Cr2PdCu (P4/mmm)

This crystal was built from Cr2PtCu (P4/mmm) by replacing Pt by Pd.

PBEsol: plane-wave DFT, gave the structure
HSE12: hybrid DFT, relaxed for itself
PET-OMat-S: machine-learned potential, relaxed for itself

Computing times, on virtual CPUs of a shared AMD EPYC server
Method | k-points | One run
PBEsol | 10×10×5 | 57 s on 1 CPU
r2SCAN | 10×10×5 | 70 s on 1 CPU
HSE12 | 8×8×4 | 80 s on 8 CPUs
PET-OMat-S | n/a | under 1 s on 1 CPU
PBEsol+DMFT (w2dynamics) | 18×18×16 | not given
One run is the wall time to compute the 8-atom cell from scratch, at fixed geometry with those k-points, plus any analysis of its bands, orbitals and charges, which differs between methods. DMFT's k-points and times are for primitive cells, which can have fewer atoms, and one run covers its bands and all the iterations of its loop.

A machine-learned potential finds that this structure, once disturbed, distorts and gains at least 30 meV per atom. HSE12 tends to make a metal's bands too wide and its moments too large, so a GGA is often nearer to measurement. HSE12 is a refit of the screened hybrid HSE06, with more exact exchange. The density of states is a broadened average over interpolated bands, and can be 20% or more from the value at the Fermi level itself. Bulk Cr2PdCu was computed with one antiparallel order, which can lower its symmetry. At its relaxed geometry under PBEsol, the parallel order ends about 170 meV per magnetic atom higher, and no other order was tried.

data_Cr2PdCu
_symmetry_space_group_name_H-M 'P4/mmm'
_symmetry_Int_Tables_number 123
_cell_length_a 3.574
_cell_length_b 3.574
_cell_length_c 3.934
_cell_angle_alpha 90
_cell_angle_beta 90
_cell_angle_gamma 90
loop_
_atom_site_label
_atom_site_fract_x
_atom_site_fract_y
_atom_site_fract_z
Cr1 0 0.5 0.5
Cu1 0.5 0.5 0
Pd1 0 0 0

Property | Method and value
Formation energy (eV/atom) | PBEsol gives 0.182, PET-OMat-S gives 0.225
Volume per atom (Å³) | PBEsol gives 12.56, HSE12 gives 14.93, PET-OMat-S gives 12.58
Bulk modulus (GPa) | PET-OMat-S gives 215
Density of states within 0.4 eV of E_F (states/eV per atom) | PBEsol gives 1.02, HSE12 gives 0.36

It has no band gap in PBEsol, and the states at the Fermi level are mainly Cr d. It has none in HSE12 either. r2SCAN in a DFT program disagrees on the formation energy, giving 0.050 eV/atom. The hybrid HSE06 in a DFT program has no result, as its electronic state failed the program's own checks. Dynamical mean-field theory (PBEsol+DMFT in w2dynamics; U = 4.5 eV and J = 0.7 eV on Cr d; U = 9.4 eV and J = 0.98 eV on Cu d; U = 5.1 eV and J = 0.7 eV on Pd d) describes the paramagnet at 600 K. Such results depend on U and J. The paramagnet is a bad metal, in which d electrons of Cr scatter too strongly to form quasiparticles, so it has no mass enhancement. It has unscreened d moments of up to 3.8 μB.

At 0 K, PET-OMat-S finds it unstable, with imaginary vibration at the zone centre (down to 76i cm⁻¹). In PBEsol it is unstable against its elements.